Relaxed structures: Zr2PtPdAl2

In Zr2PtPdAl2, one Pd atom in 6 was replaced by Cu, Ag or Au. All runs used one cell of 36 atoms, in which the atoms and the lattice relaxed.

Zr2PtPdAl2 (P-6m2), relaxed in r2SCAN:
{"group": "P-6m2", "cell": {"a": 4.532, "c": 5.81}, "sites": [["Al", "1d", "1/3", "2/3", 0.5], ["Al", "1e", "2/3", "1/3", 0], ["Pd", "1c", "1/3", "2/3", 0], ["Pt", "1f", "2/3", "1/3", 0.5], ["Zr", "2g", 0, 0, 0.2515]]}

Zr2PtPdAl2 (P-6m2), relaxed in r2SCAN+SOC:
{"group": "P-6m2", "cell": {"a": 4.524, "c": 5.829}, "sites": [["Al", "1d", "1/3", "2/3", 0.5], ["Al", "1e", "2/3", "1/3", 0], ["Pd", "1c", "1/3", "2/3", 0], ["Pt", "1f", "2/3", "1/3", 0.5], ["Zr", "2g", 0, 0, 0.2516]]}

Zr2PtPdAl2 (P-6m2), relaxed in HSE06:
{"group": "P-6m2", "cell": {"a": 4.529, "c": 5.801}, "sites": [["Al", "1d", "1/3", "2/3", 0.5], ["Al", "1e", "2/3", "1/3", 0], ["Pd", "1c", "1/3", "2/3", 0], ["Pt", "1f", "2/3", "1/3", 0.5], ["Zr", "2g", 0, 0, 0.2517]]}

Cu substituting for Pd in Zr2PtPdAl2 (P-6m2), 1 in 6, relaxed in r2SCAN (doubtful: the cells may differ in a second way, such as a distortion that only some of them made, so their differences needn't come from the stated change):
{"group": "P-62m", "cell": {"a": 7.765, "c": 11.944}, "sites": [["Al", "2e", 0, 0, 0.2657], ["Al", "3f", 0, 0.3308, 0], ["Al", "3g", 0, 0.33, 0.5], ["Al", "4h", "1/3", "2/3", 0.255], ["Cu", "1a", 0, 0, 0], ["Pd", "1b", 0, 0, 0.5], ["Pd", "2c", "1/3", "2/3", 0], ["Pd", "2d", "1/3", "2/3", 0.5], ["Pt", "6i", 0, 0.3327, 0.2369], ["Zr", "6i", 0, 0.6616, 0.3742], ["Zr", "6i", 0, 0.6704, 0.1264]]}

Cu substituting for Pd in Zr2PtPdAl2 (P-6m2), 1 in 6, relaxed in PBEsol:
{"group": "P-62m", "cell": {"a": 7.812, "c": 11.43}, "sites": [["Al", "2e", 0, 0, 0.2588], ["Al", "3f", 0, 0.6669, 0], ["Al", "3g", 0, 0.6687, 0.5], ["Al", "4h", "1/3", "2/3", 0.248], ["Cu", "1a", 0, 0, 0], ["Pd", "1b", 0, 0, 0.5], ["Pd", "2c", "1/3", "2/3", 0], ["Pd", "2d", "1/3", "2/3", 0.5], ["Pt", "6i", 0, 0.666, 0.2485], ["Zr", "6i", 0, 0.3276, 0.1263], ["Zr", "6i", 0, 0.3363, 0.3749]]}

Cu substituting for Pd in Zr2PtPdAl2 (P-6m2), 1 in 6, relaxed in r2SCAN+SOC (doubtful: the cells may differ in a second way, such as a distortion that only some of them made, so their differences needn't come from the stated change):
{"group": "P-62m", "cell": {"a": 7.731, "c": 12.063}, "sites": [["Al", "2e", 0, 0, 0.2659], ["Al", "3f", 0, 0.3302, 0], ["Al", "3g", 0, 0.3301, 0.5], ["Al", "4h", "1/3", "2/3", 0.2561], ["Cu", "1a", 0, 0, 0], ["Pd", "1b", 0, 0, 0.5], ["Pd", "2c", "1/3", "2/3", 0], ["Pd", "2d", "1/3", "2/3", 0.5], ["Pt", "6i", 0, 0.3324, 0.2354], ["Zr", "6i", 0, 0.6616, 0.3744], ["Zr", "6i", 0, 0.6699, 0.1266]]}

Cu substituting for Pd in Zr2PtPdAl2 (P-6m2), 1 in 6, relaxed in HSE06 (doubtful: the cells may differ in a second way, such as a distortion that only some of them made, so their differences needn't come from the stated change):
{"group": "P-62m", "cell": {"a": 7.706, "c": 12.146}, "sites": [["Al", "2e", 0, 0, 0.2671], ["Al", "3f", 0, 0.6686, 0], ["Al", "3g", 0, 0.6706, 0.5], ["Al", "4h", "1/3", "2/3", 0.2555], ["Cu", "1a", 0, 0, 0], ["Pd", "1b", 0, 0, 0.5], ["Pd", "2c", "1/3", "2/3", 0], ["Pd", "2d", "1/3", "2/3", 0.5], ["Pt", "6i", 0, 0.6675, 0.2347], ["Zr", "6i", 0, 0.329, 0.1265], ["Zr", "6i", 0, 0.34, 0.3737]]}

Ag substituting for Pd in Zr2PtPdAl2 (P-6m2), 1 in 6, relaxed in r2SCAN (doubtful: the cells may differ in a second way, such as a distortion that only some of them made, so their differences needn't come from the stated change):
{"group": "P-62m", "cell": {"a": 7.807, "c": 11.888}, "sites": [["Ag", "1a", 0, 0, 0], ["Al", "2e", 0, 0, 0.2665], ["Al", "3f", 0, 0.3369, 0], ["Al", "3g", 0, 0.3309, 0.5], ["Al", "4h", "1/3", "2/3", 0.2584], ["Pd", "1b", 0, 0, 0.5], ["Pd", "2c", "1/3", "2/3", 0], ["Pd", "2d", "1/3", "2/3", 0.5], ["Pt", "6i", 0, 0.3319, 0.2371], ["Zr", "6i", 0, 0.6632, 0.3758], ["Zr", "6i", 0, 0.6655, 0.1291]]}

Ag substituting for Pd in Zr2PtPdAl2 (P-6m2), 1 in 6, relaxed in PBEsol:
{"group": "P-62m", "cell": {"a": 7.835, "c": 11.451}, "sites": [["Ag", "1a", 0, 0, 0], ["Al", "2e", 0, 0, 0.2618], ["Al", "3f", 0, 0.3379, 0], ["Al", "3g", 0, 0.3311, 0.5], ["Al", "4h", "1/3", "2/3", 0.2511], ["Pd", "1b", 0, 0, 0.5], ["Pd", "2c", "1/3", "2/3", 0], ["Pd", "2d", "1/3", "2/3", 0.5], ["Pt", "6i", 0, 0.3327, 0.2471], ["Zr", "6i", 0, 0.6635, 0.3764], ["Zr", "6i", 0, 0.6671, 0.1286]]}

Ag substituting for Pd in Zr2PtPdAl2 (P-6m2), 1 in 6, relaxed in r2SCAN+SOC (doubtful: the cells may differ in a second way, such as a distortion that only some of them made, so their differences needn't come from the stated change):
{"group": "P-62m", "cell": {"a": 7.776, "c": 11.996}, "sites": [["Ag", "1a", 0, 0, 0], ["Al", "2e", 0, 0, 0.2665], ["Al", "3f", 0, 0.3366, 0], ["Al", "3g", 0, 0.331, 0.5], ["Al", "4h", "1/3", "2/3", 0.2594], ["Pd", "1b", 0, 0, 0.5], ["Pd", "2c", "1/3", "2/3", 0], ["Pd", "2d", "1/3", "2/3", 0.5], ["Pt", "6i", 0, 0.3319, 0.2357], ["Zr", "6i", 0, 0.6633, 0.376], ["Zr", "6i", 0, 0.6652, 0.1293]]}

Ag substituting for Pd in Zr2PtPdAl2 (P-6m2), 1 in 6, relaxed in HSE06 (doubtful: the cells may differ in a second way, such as a distortion that only some of them made, so their differences needn't come from the stated change):
{"group": "P-62m", "cell": {"a": 7.804, "c": 11.84}, "sites": [["Ag", "1a", 0, 0, 0], ["Al", "2e", 0, 0, 0.2661], ["Al", "3f", 0, 0.6625, 0], ["Al", "3g", 0, 0.6687, 0.5], ["Al", "4h", "1/3", "2/3", 0.2589], ["Pd", "1b", 0, 0, 0.5], ["Pd", "2c", "1/3", "2/3", 0], ["Pd", "2d", "1/3", "2/3", 0.5], ["Pt", "6i", 0, 0.6678, 0.2374], ["Zr", "6i", 0, 0.3343, 0.1306], ["Zr", "6i", 0, 0.3365, 0.3771]]}

Au substituting for Pd in Zr2PtPdAl2 (P-6m2), 1 in 6, relaxed in r2SCAN:
{"group": "P-62m", "cell": {"a": 7.828, "c": 11.761}, "sites": [["Al", "2e", 0, 0, 0.2514], ["Al", "3f", 0, 0.3377, 0], ["Al", "3g", 0, 0.3319, 0.5], ["Al", "4h", "1/3", "2/3", 0.2438], ["Au", "1a", 0, 0, 0], ["Pd", "1b", 0, 0, 0.5], ["Pd", "2c", "1/3", "2/3", 0], ["Pd", "2d", "1/3", "2/3", 0.5], ["Pt", "6i", 0, 0.3332, 0.26], ["Zr", "6i", 0, 0.6648, 0.3767], ["Zr", "6i", 0, 0.667, 0.1293]]}

Au substituting for Pd in Zr2PtPdAl2 (P-6m2), 1 in 6, relaxed in PBEsol:
{"group": "P-62m", "cell": {"a": 7.83, "c": 11.451}, "sites": [["Al", "2e", 0, 0, 0.2528], ["Al", "3f", 0, 0.6625, 0], ["Al", "3g", 0, 0.6675, 0.5], ["Al", "4h", "1/3", "2/3", 0.2465], ["Au", "1a", 0, 0, 0], ["Pd", "1b", 0, 0, 0.5], ["Pd", "2c", "1/3", "2/3", 0], ["Pd", "2d", "1/3", "2/3", 0.5], ["Pt", "6i", 0, 0.6665, 0.2567], ["Zr", "6i", 0, 0.3332, 0.1293], ["Zr", "6i", 0, 0.3344, 0.3771]]}

Au substituting for Pd in Zr2PtPdAl2 (P-6m2), 1 in 6, relaxed in r2SCAN+SOC:
{"group": "P-62m", "cell": {"a": 7.8, "c": 11.851}, "sites": [["Al", "2e", 0, 0, 0.2494], ["Al", "3f", 0, 0.6629, 0], ["Al", "3g", 0, 0.6678, 0.5], ["Al", "4h", "1/3", "2/3", 0.2431], ["Au", "1a", 0, 0, 0], ["Pd", "1b", 0, 0, 0.5], ["Pd", "2c", "1/3", "2/3", 0], ["Pd", "2d", "1/3", "2/3", 0.5], ["Pt", "6i", 0, 0.6668, 0.2612], ["Zr", "6i", 0, 0.3333, 0.1286], ["Zr", "6i", 0, 0.3348, 0.3759]]}

Au substituting for Pd in Zr2PtPdAl2 (P-6m2), 1 in 6, relaxed in HSE06:
{"group": "P-62m", "cell": {"a": 7.821, "c": 11.717}, "sites": [["Al", "2e", 0, 0, 0.2512], ["Al", "3f", 0, 0.3381, 0], ["Al", "3g", 0, 0.3322, 0.5], ["Al", "4h", "1/3", "2/3", 0.2451], ["Au", "1a", 0, 0, 0], ["Pd", "1b", 0, 0, 0.5], ["Pd", "2c", "1/3", "2/3", 0], ["Pd", "2d", "1/3", "2/3", 0.5], ["Pt", "6i", 0, 0.3333, 0.2594], ["Zr", "6i", 0, 0.6652, 0.3792], ["Zr", "6i", 0, 0.667, 0.1315]]}
